Relaxed structures: InAlSe2

In InAlSe2, every Se atom was replaced by S or Te. Each began in the structure of InAlSe2, and the atoms and the lattice relaxed within its symmetry.

InAlSe2 (C2/c), relaxed in WC (GPAW):
{"group": "C2/c", "cell": {"a": 10.078, "b": 8.054, "c": 6.183, "beta": 127.42}, "sites": [["Al", "4e", 0, 0.4947, 0.75], ["In", "4e", 0, 0.0372, 0.25], ["Se", "8f", 0.1642, 0.3371, 0.1675]]}

InAlS2 (C2/c), relaxed in WC (GPAW):
{"group": "C2/c", "cell": {"a": 9.799, "b": 8.011, "c": 5.894, "beta": 126.94}, "sites": [["Al", "4e", 0, 0.4895, 0.75], ["In", "4e", 0, 0.0633, 0.25], ["S", "8f", 0.1552, 0.3468, 0.1651]]}

InAlS2 (C2/c), relaxed in HSE06 (VASP):
{"group": "C2/c", "cell": {"a": 9.987, "b": 8.522, "c": 5.884, "beta": 124.73}, "sites": [["Al", "4e", 0, 0.4899, 0.25], ["In", "4e", 0, 0.0871, 0.75], ["S", "8f", 0.1455, 0.3559, 0.1301]]}

InAlTe2 (started in I4/mcm), relaxed in WC (GPAW):
{"group": "C2/c", "cell": {"a": 10.661, "b": 8.318, "c": 6.67, "beta": 128.73}, "sites": [["Al", "4e", 0, 0.4999, 0.25], ["In", "4e", 0, 0.0007, 0.75], ["Te", "8f", 0.1749, 0.3251, 0.1747]]}

InAlS2 (C2/c), held on the lattice of InAlSe2, relaxed in WC (GPAW):
{"group": "C2/c", "cell": {"a": 10.078, "b": 8.047, "c": 6.186, "beta": 127.46}, "sites": [["Al", "4e", 0, 0.4873, 0.75], ["In", "4e", 0, 0.0686, 0.25], ["S", "8f", 0.1504, 0.3516, 0.1616]]}

InAlS2 (C2/c), held on the lattice of InAlSe2, relaxed in HSE06 (VASP):
{"group": "C2/c", "cell": {"a": 10.392, "b": 8.624, "c": 6.158, "beta": 125.87}, "sites": [["Al", "4e", 0, 0.488, 0.25], ["In", "4e", 0, 0.0963, 0.75], ["S", "8f", 0.1398, 0.3608, 0.1252]]}
